Relaxed structures: SrSiO3

In SrSiO3, one Si atom in 6 (site 2 of 2) was replaced by Co or Se. All runs used one cell of 30 atoms, in which the atoms and the lattice relaxed.

SrSiO3 (C2/c), relaxed in PBE0:
{"group": "C2/c", "cell": {"a": 12.368, "b": 7.166, "c": 10.894, "beta": 111.64}, "sites": [["O", "4e", 0, 0.369, 0.25], ["O", "8f", 0.0471, 0.0664, 0.889], ["O", "8f", 0.1063, 0.311, 0.748], ["O", "8f", 0.1271, 0.4078, 0.1056], ["O", "8f", 0.2217, 0.4063, 0.3846], ["Si", "4e", 0, 0.1694, 0.75], ["Si", "8f", 0.1236, 0.4581, 0.2463], ["Sr", "4c", 0.25, 0.25, 0], ["Sr", "8f", 0.0873, 0.2392, 0.4992]]}

Co substituting for Si (site 2 of 2) in SrSiO3 (C2/c), 1 in 6, spin-polarized, relaxed in PBEsol (doubtful):
30
Lattice="6.1199 -3.5428 -0.0078 6.1675 3.6248 -0.008 -3.9999 -0.027 10.0964" pbc="T T T"
Sr 5.02 -1.832 0.006
Sr 7.21 1.949 -0.01
O 7.152 -0.538 0.833
O 2.949 -0.623 1.133
O 5.116 3.132 1.089
O 5.109 -1.141 2.517
Co 6.773 -0.31 2.468
O 3.921 1.332 2.537
O 6.657 1.545 2.498
Si 5.219 2.4 2.515
Si 3.644 -0.326 2.554
O 5.16 3.131 3.944
O 3.003 -0.619 4.002
O 7.233 -0.561 4.073
Sr 5.156 -1.839 5.019
Sr 1.044 -1.741 5.041
Sr 3.146 1.858 5.08
O 5.279 0.728 6.113
O 3.111 -3.104 6.154
O 0.954 0.683 6.16
O 4.462 -1.332 7.537
Si 4.676 0.332 7.543
Si 3.128 -2.352 7.567
O 1.792 -1.343 7.58
Si 1.584 0.323 7.588
O 3.128 0.982 7.576
O 3.156 -3.075 8.994
O 0.954 0.686 9.011
O 5.325 0.686 8.963
Sr -0.89 1.767 10.084

Co substituting for Si (site 2 of 2) in SrSiO3 (C2/c), 1 in 6, spin-polarized, relaxed in r2SCAN (second run):
30
Lattice="6.2518 -3.6271 -0.0001 6.2212 3.5744 -0.0035 -4.0502 0.0123 10.1081" pbc="T T T"
Sr 5.128 -1.896 0.012
O 7.436 -0.721 0.896
O 5.139 3.118 1.106
O 2.964 -0.648 1.154
O 5.126 -1.071 2.536
Co 6.816 -0.353 2.474
O 3.925 1.324 2.547
O 6.597 1.471 2.506
Si 5.212 2.39 2.524
Si 3.637 -0.325 2.568
O 5.195 3.122 3.942
O 7.509 -0.745 4.012
O 3.01 -0.638 4.003
Sr 5.295 -1.902 5.052
Sr 1.087 -1.778 5.05
Sr 3.187 1.837 5.097
O 5.363 0.633 6.116
O 3.196 -3.13 6.167
O 0.965 0.652 6.232
Si 4.752 0.275 7.548
Si 3.204 -2.398 7.58
O 1.879 -1.381 7.596
O 4.534 -1.382 7.572
Si 1.654 0.275 7.618
O 3.202 0.911 7.573
O 5.417 0.664 8.939
O 3.224 -3.152 8.98
O 1.057 0.635 9.052
Sr -0.884 1.759 10.072
Sr 3.253 1.879 10.098

Co substituting for Si (site 2 of 2) in SrSiO3 (C2/c), 1 in 6, spin-polarized, relaxed in HSE06 (doubtful):
30
Lattice="6.174 -3.5773 -0.007 6.208 3.636 -0.0065 -4.0287 -0.0184 10.1345" pbc="T T T"
Sr 5.048 -1.869 0.011
Sr 7.268 1.967 -0.004
O 7.231 -0.57 0.87
O 5.144 3.132 1.112
O 2.981 -0.625 1.158
O 5.145 -1.102 2.529
Co 6.841 -0.334 2.479
O 3.948 1.333 2.548
O 6.653 1.519 2.508
Si 5.242 2.39 2.525
Si 3.678 -0.32 2.566
O 5.189 3.134 3.939
O 3.03 -0.622 3.997
O 7.306 -0.586 4.063
Sr 5.202 -1.876 5.037
Sr 1.054 -1.746 5.056
Sr 3.173 1.875 5.112
O 3.141 -3.111 6.196
O 0.971 0.678 6.21
O 5.307 0.723 6.157
Si 3.156 -2.355 7.595
O 1.832 -1.344 7.61
O 4.478 -1.333 7.564
Si 1.613 0.311 7.62
Si 4.699 0.322 7.572
O 3.154 0.958 7.607
O 3.186 -3.087 9.007
O 0.98 0.676 9.03
O 5.354 0.678 8.977
Sr -0.88 1.769 10.104

Se substituting for Si (site 2 of 2) in SrSiO3 (C2/c), 1 in 6, relaxed in r2SCAN:
30
Lattice="6.0314 -3.4843 -0.0013 6.1125 3.6245 -0.0042 -3.9441 -0.05 10.4233" pbc="T T T"
O 6.897 -0.4 0.703
O 2.965 -0.662 1.238
O 5.139 3.112 1.19
Se 6.926 -0.409 2.545
O 5.202 -1.021 2.595
Si 3.646 -0.309 2.637
O 3.889 1.335 2.627
O 6.586 1.388 2.582
Si 5.189 2.369 2.602
O 5.192 3.111 4.013
O 3.03 -0.662 4.068
O 7.017 -0.446 4.36
Sr 5.095 -1.785 5.241
Sr 1.02 -1.746 5.275
Sr 3.068 1.871 5.282
O 3.085 -3.067 6.416
O 0.967 0.66 6.373
O 5.175 0.81 6.39
Si 3.098 -2.315 7.823
O 1.759 -1.325 7.841
O 4.399 -1.276 7.777
Si 1.528 0.33 7.832
Si 4.601 0.378 7.81
O 3.053 1.001 7.876
O 3.135 -3.037 9.243
O 0.819 0.703 9.2
O 5.268 0.709 9.22
Sr 1.009 -1.817 10.371
Sr 5.104 -1.691 10.401
Sr 3.178 1.913 10.371

Se substituting for Si (site 2 of 2) in SrSiO3 (C2/c), 1 in 6, relaxed in PBEsol:
30
Lattice="6.0184 -3.4775 -0.0059 6.094 3.608 -0.0069 -3.9402 -0.044 10.3819" pbc="T T T"
O 6.907 -0.419 0.685
O 2.947 -0.664 1.211
O 5.119 3.108 1.163
Se 6.913 -0.415 2.536
O 5.177 -1.031 2.583
Si 3.619 -0.31 2.623
O 3.845 1.346 2.612
O 6.571 1.394 2.57
Si 5.164 2.372 2.587
O 5.169 3.109 4.01
O 3.008 -0.662 4.065
O 7.013 -0.457 4.359
Sr 5.078 -1.776 5.214
Sr 1.015 -1.739 5.248
Sr 3.059 1.86 5.264
O 0.953 0.659 6.331
O 5.163 0.809 6.343
O 3.079 -3.063 6.368
O 4.402 -1.282 7.742
Si 3.089 -2.32 7.787
O 1.737 -1.334 7.804
Si 1.514 0.329 7.797
Si 4.594 0.382 7.774
O 3.042 1.015 7.838
O 3.126 -3.037 9.217
O 0.816 0.697 9.181
O 5.257 0.712 9.195
Sr 1.008 -1.802 10.33
Sr 5.09 -1.688 10.343
Sr 3.161 1.898 10.331

Se substituting for Si (site 2 of 2) in SrSiO3 (C2/c), 1 in 6, relaxed in HSE06:
30
Lattice="6.0386 -3.4897 -0.0043 6.1202 3.6306 -0.0041 -3.9514 -0.0456 10.4442" pbc="T T T"
O 6.894 -0.392 0.722
O 2.987 -0.671 1.243
O 5.157 3.104 1.193
O 5.224 -1.007 2.599
Se 6.919 -0.397 2.551
Si 3.66 -0.309 2.641
O 3.896 1.334 2.628
O 6.588 1.373 2.587
Si 5.196 2.364 2.604
O 5.204 3.108 4.011
O 3.049 -0.671 4.068
O 7.006 -0.435 4.363
Sr 5.107 -1.793 5.247
Sr 1.014 -1.753 5.287
Sr 3.06 1.89 5.3
O 3.089 -3.062 6.432
O 0.976 0.659 6.384
O 5.164 0.834 6.413
Si 3.103 -2.309 7.835
O 4.397 -1.265 7.782
Si 1.525 0.329 7.846
Si 4.595 0.388 7.827
O 1.762 -1.324 7.856
O 3.047 1.004 7.905
O 0.801 0.698 9.204
O 5.267 0.711 9.236
O 3.144 -3.029 9.254
Sr 1.011 -1.817 10.387
Sr 5.109 -1.685 10.406
Sr 3.192 1.924 10.394

Se substituting for Si (site 2 of 2) in SrSiO3 (C2/c), 1 in 6, relaxed in PBE0:
30
Lattice="6.0364 -3.4887 -0.0042 6.118 3.6296 -0.004 -3.9498 -0.0458 10.4404" pbc="T T T"
O 6.892 -0.392 0.721
O 2.986 -0.67 1.242
O 5.154 3.104 1.192
O 5.223 -1.007 2.598
Se 6.916 -0.395 2.55
Si 3.659 -0.309 2.64
O 3.895 1.334 2.628
O 6.586 1.374 2.585
Si 5.194 2.364 2.603
O 5.202 3.107 4.01
O 3.048 -0.671 4.067
O 7.004 -0.436 4.362
Sr 5.105 -1.792 5.246
Sr 1.015 -1.753 5.285
Sr 3.059 1.888 5.297
O 3.088 -3.062 6.429
O 0.975 0.658 6.382
O 5.163 0.833 6.41
Si 3.101 -2.309 7.832
O 4.396 -1.266 7.78
Si 1.525 0.329 7.843
Si 4.594 0.388 7.824
O 1.761 -1.324 7.854
O 3.046 1.004 7.901
O 0.802 0.698 9.201
O 5.265 0.711 9.233
O 3.142 -3.029 9.251
Sr 1.011 -1.816 10.383
Sr 5.107 -1.685 10.403
Sr 3.191 1.922 10.39
